Orthorhombic Li4Sr2AsPH2 from first principles

Li4Sr2AsPH2 was derived from Li2SrAsH (Cmcm) by replacing 50% of the As by P in an ordered pattern.

How was it computed?
Structure relaxed by PBEsol in the program VASP. Relaxed separately: the hybrid HSE06 (VASP), the machine-learned potential PET-OMAD-S and r2SCAN (GPAW).

Computing times, on virtual CPUs of a shared Intel Xeon server
Method | k-points | One run
PBEsol (VASP) | 6×6×3 | not given
r2SCAN (GPAW) | 6×6×3 | 1.7 min on 2 CPUs
TM (VASP) | 6×6×3 | not given
DD-RSH-CAM (VASP) | 4×4×2 | not given
HSE06 (VASP) | 4×4×2 | not given
PET-OMAD-S | n/a | under 1 s on 1 CPU
One run is the wall time to compute the 10-atom cell from scratch, at fixed geometry with those k-points, plus any analysis of its bands, orbitals and charges, which differs between methods. One run of DD-RSH-CAM (VASP) leaves out the run for its permittivity. Semilocal runs correct the energies, forces and stresses of HSE06 (VASP) for a coarse k-mesh, and a single run's time leaves them out.

The formation energy's elemental references include orthorhombic P. The HSE06 k-mesh is coarse, which can put its gap about 0.05 eV off.

Where are the atoms?
The crystal is orthorhombic (Amm2). Its primitive cell in POSCAR format:
Li4Sr2AsPH2
1.0
2.0745 -5.4776 0
2.0745 5.4776 0
0 0 7.1596
H Li P As Sr
2 4 1 1 2
Direct
0.0001 0.9999 0.0041
0.0001 0.9999 0.4959
0.8325 0.1675 0.0674
0.168 0.832 0.9426
0.168 0.832 0.5574
0.8325 0.1675 0.4326
0.2839 0.7161 0.25
0.7158 0.2842 0.75
0.564 0.436 0.25
0.435 0.565 0.75

What does the calculation predict?
Property | PBEsol | HSE06 | PET-OMAD-S | r2SCAN
Band gap (eV) | 1.23 | 2.01 | n/a | 1.69
Formation energy (eV/atom) | −0.776 | −0.837 | −0.780 | −0.873
Volume per atom (Å³) | 16.27 | 16.62 | 16.41 | 16.81
Bulk modulus (GPa) | 41 | n/a | 39 | 41
Harmonic-mean electron mass (m_e) | 0.745 | 0.750 | n/a | 0.818
Harmonic-mean hole mass (m_e) | 0.39 | 0.41 | n/a | 0.44
Shear modulus (GPa) | 32 | n/a | 31 | 32
Debye temperature from elasticity (K) | 412 | n/a | 405 | 416

In PBEsol the gap is indirect; the valence edge is mainly As p and P p.

What is known of its stability?
At 0 K, PBEsol finds no imaginary vibration at the zone centre.